Relaxed structures: Sc

Films of Sc with (10-10) faces were cut to different thicknesses. Each has the bulk's composition, and bare surfaces. The in-plane lattice was held at the bulk's, and all atoms relaxed.

The (10-10) surface of Sc (P63/mmc), 5.7 Å film, relaxed in PBEsol (GPAW):
4
Lattice="3.2754 0 0 0 5.0776 0 0 0 16.7863" pbc="T T F"
Sc 1.638 3.808 6.562
Sc 0 1.269 7.615
Sc 0 3.808 9.171
Sc 1.638 1.269 10.224

The (10-10) surface of Sc (P63/mmc), 11.4 Å film, relaxed in PBEsol (GPAW):
8
Lattice="3.2754 0 0 0 5.0776 0 0 0 22.4659" pbc="T T F"
Sc 1.638 3.808 6.572
Sc 0 1.269 7.577
Sc 0 3.808 9.278
Sc 1.638 1.269 10.28
Sc 1.638 3.808 12.186
Sc 0 1.269 13.188
Sc 0 3.808 14.889
Sc 1.638 1.269 15.894
